Tetragonal Mn5ZnGa4 from first principles

The starting structure is a calculated one from the Alexandria database (agm006116745).

Method
r2SCAN: meta-GGA DFT (our DFT code), gave the structure
HSE06: hybrid DFT (our DFT code), at the r2SCAN geometry
PBEsol: plane-wave DFT (our DFT code), relaxed for itself

Computing times, on virtual CPUs of a shared AMD EPYC server
Method | k-points | One run
r2SCAN (our DFT code) | 11×11×2 | 1.9 min on 1 CPU
r2SCAN (VASP) | 11×11×2 | not given
PBEsol (our DFT code) | 11×11×2 | 68 s on 1 CPU
r2SCAN (our DFT code, second run) | 11×11×2 | 61 s on 1 CPU
HSE06 (our DFT code) | 10×10×2 | 77 s on 8 CPUs
HSE03 (our DFT code) | 10×10×2 | 62 s on 8 CPUs
One run is the wall time to compute the 10-atom cell from scratch, at fixed geometry with those k-points, plus any analysis of its bands, orbitals and charges, which differs between methods.

r2SCAN tends to overstate a metal's moments. The formation energy's elemental references include antiferromagnetic fcc Mn. HSE06 tends to make a metal's bands too wide and its moments too large, so a GGA is often nearer to measurement. Bulk Mn5ZnGa4 was computed with parallel spins. At its relaxed geometry under PBEsol, the lower of two antiparallel starts ends within 15 meV per magnetic atom, so the true order is left open. That test may not hold for r2SCAN, which finds much larger moments.

Structure
The crystal is tetragonal, P4/mmm (No. 123), with a = 2.693 Å, c = 18.675 Å. Its sites are Mn 1a (0, 0, 0), 2g (0, 0, 0.1997), 2g (0, 0, 0.3995); Zn 1d (1/2, 1/2, 1/2); Ga 2h (1/2, 1/2, 0.0999), 2h (1/2, 1/2, 0.2991).

Stability
At 0 K, PBEsol finds no imaginary vibration at the zone centre.

Properties
Method | Formation energy (eV/atom) | Spin moment per atom (μB) | Volume per atom (Å³) | Bulk modulus (GPa)
r2SCAN | −0.190 | 1.47 | 13.54 | n/a
HSE06 | n/a | 1.85 | n/a | n/a
PBEsol | −0.099 | 1.21 | 12.70 | 145

It has no band gap in r2SCAN, and the states at the Fermi level are mainly Mn d. It has none in HSE06 or HSE03 either. The machine-learned potential PET-OMat-S disagrees on the bulk modulus, giving 92 GPa.